Relaxed structures: Nb2Ta3Ru3

Hydrostatic pressure was applied to Nb2Ta3Ru3. The atoms and the lattice relaxed at each pressure.

Nb2Ta3Ru3 (R-3m), unstable to distortion according to a learned potential, relaxed in PBE (GPAW):
{"group": "R-3m", "cell": {"a": 6.017, "c": 12.878}, "sites": [["Nb", "3a", 0, 0, 0], ["Nb", "3b", 0, 0, 0.5], ["Ru", "9d", 0, 0.5, 0.5], ["Ta", "9e", 0, 0.5, 0]]}

Nb2Ta3Ru3 (R-3m), unstable to distortion according to a learned potential, relaxed in BLYP (VASP):
{"group": "R-3m", "cell": {"a": 6.175, "c": 12.852}, "sites": [["Nb", "3a", 0, 0, 0], ["Nb", "3b", 0, 0, 0.5], ["Ru", "9d", 0, 0.5, 0.5], ["Ta", "9e", 0, 0.5, 0]]}

Nb2Ta3Ru3 (R-3m), unstable to distortion according to a learned potential, relaxed in PW91 (SIESTA):
{"group": "R-3m", "cell": {"a": 6.043, "c": 12.828}, "sites": [["Nb", "3a", 0, 0, 0], ["Nb", "3b", 0, 0, 0.5], ["Ru", "9d", 0, 0.5, 0.5], ["Ta", "9e", 0, 0.5, 0]]}

Nb2Ta3Ru3 (R-3m), at 3 GPa, relaxed in PBE (GPAW):
{"group": "R-3m", "cell": {"a": 5.98, "c": 12.855}, "sites": [["Nb", "3a", 0, 0, 0], ["Nb", "3b", 0, 0, 0.5], ["Ru", "9d", 0, 0.5, 0.5], ["Ta", "9e", 0, 0.5, 0]]}

Nb2Ta3Ru3 (R-3m), at 3 GPa, relaxed in PW91 (SIESTA):
{"group": "R-3m", "cell": {"a": 6.005, "c": 12.809}, "sites": [["Nb", "3a", 0, 0, 0], ["Nb", "3b", 0, 0, 0.5], ["Ru", "9d", 0, 0.5, 0.5], ["Ta", "9e", 0, 0.5, 0]]}

Nb2Ta3Ru3 (R-3m), at 6 GPa, relaxed in PBE (GPAW):
{"group": "R-3m", "cell": {"a": 5.946, "c": 12.831}, "sites": [["Nb", "3a", 0, 0, 0], ["Nb", "3b", 0, 0, 0.5], ["Ru", "9d", 0, 0.5, 0.5], ["Ta", "9e", 0, 0.5, 0]]}

Nb2Ta3Ru3 (R-3m), at 6 GPa, relaxed in PW91 (SIESTA):
{"group": "R-3m", "cell": {"a": 5.971, "c": 12.79}, "sites": [["Nb", "3a", 0, 0, 0], ["Nb", "3b", 0, 0, 0.5], ["Ru", "9d", 0, 0.5, 0.5], ["Ta", "9e", 0, 0.5, 0]]}

Nb2Ta3Ru3 (R-3m), at 12 GPa, relaxed in PBE (GPAW):
{"group": "R-3m", "cell": {"a": 5.882, "c": 12.787}, "sites": [["Nb", "3a", 0, 0, 0], ["Nb", "3b", 0, 0, 0.5], ["Ru", "9d", 0, 0.5, 0.5], ["Ta", "9e", 0, 0.5, 0]]}

Nb2Ta3Ru3 (R-3m), at 12 GPa, relaxed in BLYP (VASP):
{"group": "R-3m", "cell": {"a": 6.005, "c": 12.823}, "sites": [["Nb", "3a", 0, 0, 0], ["Nb", "3b", 0, 0, 0.5], ["Ru", "9d", 0, 0.5, 0.5], ["Ta", "9e", 0, 0.5, 0]]}

Nb2Ta3Ru3 (R-3m), at 12 GPa, relaxed in PW91 (SIESTA):
{"group": "R-3m", "cell": {"a": 5.907, "c": 12.759}, "sites": [["Nb", "3a", 0, 0, 0], ["Nb", "3b", 0, 0, 0.5], ["Ru", "9d", 0, 0.5, 0.5], ["Ta", "9e", 0, 0.5, 0]]}
